Computed properties of Zr4As5P3 (Pm)

This crystal was derived from ZrAs2 (Pnma) by replacing 37.5% of the As by P in an ordered pattern.

How was it computed?
The geometry is from PBEsol (VASP, 450 eV cutoff) under symmetry constraints. Values from the machine-learned potential PET-OMat-S follow a separate relaxation.

Computing times, on virtual CPUs of a shared server
Method | k-points | One run
PBEsol (VASP) | 5×9×4 | 3.6 min on 2 CPUs
PET-OMat-S | n/a | under 1 s on 1 CPU
One run is the wall time to compute the 12-atom cell from scratch, at fixed geometry with those k-points, plus any analysis of its bands, orbitals and charges, which differs between methods.

The density of states is a broadened average over interpolated bands, and can be 20% or more from the value at the Fermi level itself. The formation energy's elemental references include orthorhombic P. The k-mesh alone can make changes of about 3% in the density of states, so its trend here is hardly resolved.

What does the calculation predict?
Formation energy (eV/atom): PBEsol gives −0.974, PET-OMat-S gives −0.875
Volume per atom (Å³): PBEsol gives 17.74, PET-OMat-S gives 18.38
Bulk modulus (GPa): PET-OMat-S gives 115
Density of states within 0.4 eV of E_F (states/eV per atom): PBEsol gives 0.19

It has no band gap in PBEsol, and the states at the Fermi level are mainly Zr d and As p.

What is known of its stability?
At 0 K, PET-OMat-S finds no imaginary vibration in a supercell of 48 atoms. Its PBEsol energy of mixing from ZrAs2 and ZrP2 in the Pnma structure is +12 meV/atom.

Where are the atoms?
data_Zr4As5P3
_symmetry_space_group_name_H-M 'Pm'
_symmetry_Int_Tables_number 6
_cell_length_a 6.649
_cell_length_b 3.6
_cell_length_c 8.893
_cell_angle_alpha 90
_cell_angle_beta 90.08
_cell_angle_gamma 90
loop_
_atom_site_label
_atom_site_fract_x
_atom_site_fract_y
_atom_site_fract_z
P1 0.6169 0 0.0425
As1 0.3831 0.5 0.9609
P2 0.1176 0 0.4589
As2 0.8857 0.5 0.5416
P3 0.586 0 0.6449
As3 0.4142 0.5 0.3575
As4 0.0841 0 0.8541
As5 0.9118 0.5 0.1414
Zr1 0.7286 0 0.3359
Zr2 0.2792 0.5 0.659
Zr3 0.2287 0 0.167
Zr4 0.7641 0.5 0.8364